Relaxed structures: BaRuCoO5

Films of BaRuCoO5 were cut with (010) or (110) faces. Each has the bulk's composition, and bare surfaces. Indices refer to the conventional cell of the ordered crystal (C2/c). The in-plane lattice was held at the bulk's, and all atoms relaxed.

The (010) surface of BaRuCoO5 (C2/c), 9.3 Å film, spin-polarized, relaxed in r2SCAN (doubtful):
32
Lattice="7.3634 0.0136 0 -2.5261 6.2808 0 0 0 21.241" pbc="T T F"
O 1.969 2.508 6.545
O -0.814 3.779 6.545
Ba 1.841 0.003 6.716
Co 5.523 0.01 6.825
O 6.391 1.324 7.518
O 2.128 4.977 7.518
O 4.259 3.151 7.786
Ru 2.414 3.047 8.176
Ru -1.259 3.241 8.176
O 0.578 3.144 8.783
O 2.594 1.2 8.869
O -1.438 5.088 8.869
Ba 5.523 0.01 9.884
Co 1.841 0.003 10.085
O 5.617 2.634 10.072
O 2.902 3.667 10.072
O 0.484 0.52 11.169
Co 4.259 3.151 11.156
O 0.672 5.768 11.169
Ba 0.578 3.144 11.357
O 3.507 1.954 12.372
O 5.012 4.347 12.372
O 5.523 0.01 12.458
Ru 3.686 0.107 13.065
Ru 4.833 6.194 13.065
O 1.841 0.003 13.455
O -0.291 1.83 13.723
O 1.446 4.457 13.723
Co 0.578 3.144 14.416
Ba 4.259 3.151 14.525
O 4.131 0.646 14.696
O 4.388 5.656 14.696

The (010) surface of BaRuCoO5 (C2/c), 9.3 Å film, spin-polarized, relaxed in PBEsol (doubtful):
32
Lattice="7.255 -0.0001 0 -2.5006 6.2622 0 0 0 21.241" pbc="T T F"
O 1.875 2.462 6.598
O -0.748 3.8 6.598
Ba 1.814 0 6.777
Co 5.441 0 6.861
O 6.251 1.343 7.532
O 2.131 4.919 7.532
O 4.191 3.131 7.827
Ru 2.381 3.039 8.203
Ru -1.254 3.223 8.203
O 0.563 3.131 8.822
O 2.568 1.194 8.899
O -1.441 5.068 8.899
Ba 5.441 0 9.874
Co 1.814 0 10.093
O 5.54 2.613 10.057
O 2.842 3.649 10.057
Co 4.191 3.131 11.148
O 0.465 0.518 11.184
O 0.662 5.744 11.184
Ba 0.563 3.131 11.367
O 3.437 1.937 12.342
O 4.945 4.325 12.342
O 5.441 0 12.419
Ru 3.624 0.092 13.038
Ru 4.758 6.17 13.038
O 1.814 0 13.414
O -0.246 1.788 13.709
O 1.373 4.475 13.709
Co 0.563 3.131 14.38
Ba 4.191 3.131 14.464
O 4.13 0.669 14.643
O 4.252 5.593 14.643

The (110) surface of BaRuCoO5 (C2/c), 10.4 Å film, spin-polarized, relaxed in PBEsol (doubtful):
32
Lattice="7.255 -0.0001 0 -1.2503 5.6206 0 0 0 22.0177" pbc="T T F"
O 5.267 2.599 6.7
O 1.598 1.065 6.832
Ba 5.39 5.226 6.756
O 0.87 3.801 7.3
Co 1.412 5.459 7.69
O 4.366 0.362 7.928
Ru 1.31 2.255 8.308
Ru 4.967 2.181 8.427
O 3.139 2.818 8.395
O 6.797 1.5 8.561
O 5.503 3.98 8.97
O 1.813 0.491 9.38
O 0.992 3.368 9.858
Co -0.352 4.582 9.99
Ba 3.334 4.689 10.314
O 4.784 1.711 10.361
Ba 0.417 1.707 11.704
O -1.034 4.686 11.657
Co 4.102 1.814 12.027
O 2.759 3.028 12.16
O 3.188 0.285 12.638
O 5.503 2.416 13.048
O 4.209 4.896 13.457
O 0.612 3.578 13.623
Ru 6.039 4.216 13.591
Ru 2.441 4.142 13.709
O 0.635 0.414 14.09
Co 2.339 0.937 14.328
O 2.881 2.595 14.718
O 2.153 5.332 15.186
Ba 5.615 1.17 15.262
O 5.739 3.797 15.318

The (110) surface of BaRuCoO5 (C2/c), 10.4 Å film, spin-polarized, relaxed in r2SCAN (second run) (doubtful):
32
Lattice="7.363 0.0077 0 -1.2629 5.6664 0 0 0 22.0177" pbc="T T F"
O 5.333 2.55 6.642
Ba 5.536 5.315 6.71
O 1.679 1.107 6.841
O 0.872 3.849 7.282
Co 1.515 5.476 7.675
O 4.472 0.327 7.903
Ru 1.347 2.273 8.306
Ru 5.048 2.227 8.363
O 3.235 2.799 8.451
O 6.899 1.543 8.562
O 5.62 4.033 8.895
O 1.838 0.502 9.351
O 1.07 3.405 9.852
Co -0.317 4.599 9.977
O 4.92 1.745 10.424
Ba 3.501 4.739 10.354
O 6.257 4.717 11.593
Ba 0.312 1.715 11.664
Co 4.13 1.855 12.04
O 2.744 3.049 12.166
O 3.238 0.286 12.667
O 5.556 2.429 13.122
O 4.277 4.919 13.456
O 0.578 3.654 13.567
Ru 2.466 4.181 13.712
Ru 6.129 4.235 13.655
O 0.605 0.46 14.115
Co 2.298 0.978 14.342
O 2.942 2.605 14.736
O 2.134 5.347 15.177
Ba 5.641 1.147 15.308
O 5.844 3.912 15.376
